VSn3SSe7 (P3m1)

This crystal was derived from TaSn3SSe7 (P3m1; itself made from SnSe2 by substitution) by replacing Ta by V.

Method
Structure relaxed by r2SCAN+D3(BJ) in our DFT code. Relaxed separately: rVV10 (our DFT code) and the hybrid HSE06+D3(BJ) (our DFT code).

Computing times, on virtual CPUs of a shared AMD EPYC server
Method | k-points | One run
r2SCAN+D3(BJ) (our DFT code) | 9×9×1 | 1.8 min on 2 CPUs
rVV10 (our DFT code) | 9×9×1 | 98 s on 1 CPU
r2SCAN+D3(BJ)+SOC (VASP) | 9×9×1 | not given
HSE06+D3(BJ) (our DFT code) | 9×9×1 | 2.4 min on 8 CPUs
PBEsol+DMFT (w2dynamics) | 10×10×2 | not given
One run is the wall time to compute the 12-atom cell from scratch, at fixed geometry with those k-points, plus any analysis of its bands, orbitals and charges, which differs between methods. DMFT's k-points and times are for primitive cells, which can have fewer atoms, and one run covers its bands and all the iterations of its loop.

A machine-learned potential finds that this structure, once disturbed, distorts and gains at least 8 meV per atom. The formation energy's elemental references include the S8 molecule. HSE06+D3(BJ) (our DFT code): In tests on layered crystals, this functional made a layer's own lattice about 1% too small, and put the layers about 3% too close. HSE06+D3(BJ) tends to make a metal's bands too wide and its moments too large, so a GGA is often nearer to measurement. The density of states is a broadened average over interpolated bands, and can be 20% or more from the value at the Fermi level itself. Bulk VSn3SSe7 was computed with parallel spins. At its relaxed geometry under rVV10, the lower of two antiparallel starts ends within 15 meV per magnetic atom, so the true order is left open.

Properties
Property | r2SCAN+D3(BJ) | rVV10 | HSE06+D3(BJ)
Formation energy (eV/atom) | −0.516 | −0.364 | −0.521
Spin moment per atom (μB) | 0.08 | 0.10 | 0.08
Volume per atom (Å³) | 24.41 | 25.09 | 23.04
Density of states within 0.4 eV of E_F (states/eV per atom) | 0.24 | 0.36 | n/a

It has no band gap in r2SCAN+D3(BJ), and the states at the Fermi level are mainly V d and Se p. The hybrid HSE06+D3(BJ) in the program VASP has no result, as it failed a test of convergence. Dynamical mean-field theory (PBEsol+DMFT in w2dynamics; U = 4.9 eV and J = 0.64 eV on V d; a static U of 3 eV on S p and 3 eV on Se p) describes the paramagnet at 600 K. Such results depend on U and J, and some true Mott insulators stay metals. The paramagnet is a metal whose quasiparticles are damped, so its mass enhancement is rough. It has a mass enhancement of 2.0 and unscreened d moments of up to 1.3 μB.

Stability
At 0 K, r2SCAN+D3(BJ) finds a vibration that is very soft or unstable.

Structure
Trigonal, P3m1 (No. 156), with a = 3.737 Å, c = 24.228 Å
S 1b (1/3, 2/3, 0.5729)
Se 1c (2/3, 1/3, 0.1856), 1b (1/3, 2/3, 0.0564), 1c (2/3, 1/3, 0.4474), 1b (1/3, 2/3, 0.3178), 1c (2/3, 1/3, 0.6900), 1c (2/3, 1/3, 0.9241), 1b (1/3, 2/3, 0.8040)
Sn 1a (0, 0, 0.9902), 1a (0, 0, 0.2517), 1a (0, 0, 0.5133)
V 1a (0, 0, 0.7468)